Relaxed structures: Zr2Ni

In Zr2Ni, every Zr atom was replaced by Hf or Ta. Each began in the structure of Zr2Ni, and the atoms and the lattice relaxed within its symmetry.

Ta2Ni (I4/mcm), held on the lattice of Zr2Ni, relaxed in r2SCAN (VASP):
{"group": "I4/mcm", "cell": {"a": 6.47, "c": 5.24}, "sites": [["Ni", "4a", 0, 0, 0.25], ["Ta", "8h", 0.1601, 0.3399, 0.5]]}
